Relaxed structures: AuSn2Sb

In AuSn2Sb, every Au atom was replaced by Cu, Ag or In. Each began in the structure of AuSn2Sb, and the atoms and the lattice relaxed within its symmetry.

AuSn2Sb (R3m), relaxed in HSE06:
{"group": "R3m", "cell": {"a": 4.193, "c": 20.743}, "sites": [["Au", "3a", 0, 0, 0.0001], ["Sb", "3a", 0, 0, 0.1652], ["Sn", "3a", 0, 0, 0.4102], ["Sn", "3a", 0, 0, 0.5951]]}

CuSn2Sb (R3m), unstable to distortion according to a learned potential, relaxed in PBEsol:
{"group": "R3m", "cell": {"a": 4.213, "c": 18.535}, "sites": [["Cu", "3a", 0, 0, 0.994], ["Sb", "3a", 0, 0, 0.8367], ["Sn", "3a", 0, 0, 0.3954], ["Sn", "3a", 0, 0, 0.6033]]}

CuSn2Sb (R3m), unstable to distortion according to a learned potential, relaxed in HSE06:
{"group": "R3m", "cell": {"a": 4.233, "c": 18.883}, "sites": [["Cu", "3a", 0, 0, 0.9944], ["Sb", "3a", 0, 0, 0.8372], ["Sn", "3a", 0, 0, 0.3965], ["Sn", "3a", 0, 0, 0.6011]]}

AgSn2Sb (R3m), relaxed in PBEsol:
{"group": "R3m", "cell": {"a": 4.295, "c": 19.554}, "sites": [["Ag", "3a", 0, 0, 0.9991], ["Sb", "3a", 0, 0, 0.8343], ["Sn", "3a", 0, 0, 0.4023], ["Sn", "3a", 0, 0, 0.5937]]}

AgSn2Sb (R3m), relaxed in HSE06:
{"group": "R3m", "cell": {"a": 4.24, "c": 20.734}, "sites": [["Ag", "3a", 0, 0, 0.9994], ["Sb", "3a", 0, 0, 0.8353], ["Sn", "3a", 0, 0, 0.4064], ["Sn", "3a", 0, 0, 0.5882]]}

InSn2Sb (R3m), relaxed in r2SCAN:
{"group": "R3m", "cell": {"a": 4.137, "c": 23.476}, "sites": [["In", "3a", 0, 0, 0.9999], ["Sb", "3a", 0, 0, 0.8314], ["Sn", "3a", 0, 0, 0.4171], ["Sn", "3a", 0, 0, 0.5809]]}

InSn2Sb (R3m), relaxed in PBEsol:
{"group": "R3m", "cell": {"a": 4.052, "c": 23.715}, "sites": [["In", "3a", 0, 0, 0.9995], ["Sb", "3a", 0, 0, 0.8316], ["Sn", "3a", 0, 0, 0.4174], ["Sn", "3a", 0, 0, 0.5808]]}

InSn2Sb (R3m), relaxed in HSE06:
{"group": "R3m", "cell": {"a": 4.079, "c": 24.109}, "sites": [["In", "3a", 0, 0, 0.0002], ["Sb", "3a", 0, 0, 0.8315], ["Sn", "3a", 0, 0, 0.4193], ["Sn", "3a", 0, 0, 0.5784]]}

CuSn2Sb (R3m), held on the lattice of AuSn2Sb, relaxed in r2SCAN:
{"group": "R3m", "cell": {"a": 4.223, "c": 20.561}, "sites": [["Cu", "3a", 0, 0, 0.0086], ["Sb", "3a", 0, 0, 0.1509], ["Sn", "3a", 0, 0, 0.3998], ["Sn", "3a", 0, 0, 0.6114]]}

CuSn2Sb (R3m), held on the lattice of AuSn2Sb, relaxed in PBEsol:
{"group": "R3m", "cell": {"a": 4.215, "c": 20.108}, "sites": [["Cu", "3a", 0, 0, 0.9928], ["Sb", "3a", 0, 0, 0.8425], ["Sn", "3a", 0, 0, 0.3933], ["Sn", "3a", 0, 0, 0.6007]]}

CuSn2Sb (R3m), held on the lattice of AuSn2Sb, relaxed in HSE06:
{"group": "R3m", "cell": {"a": 4.194, "c": 20.734}, "sites": [["Cu", "3a", 0, 0, 0.0071], ["Sb", "3a", 0, 0, 0.1539], ["Sn", "3a", 0, 0, 0.404], ["Sn", "3a", 0, 0, 0.6057]]}
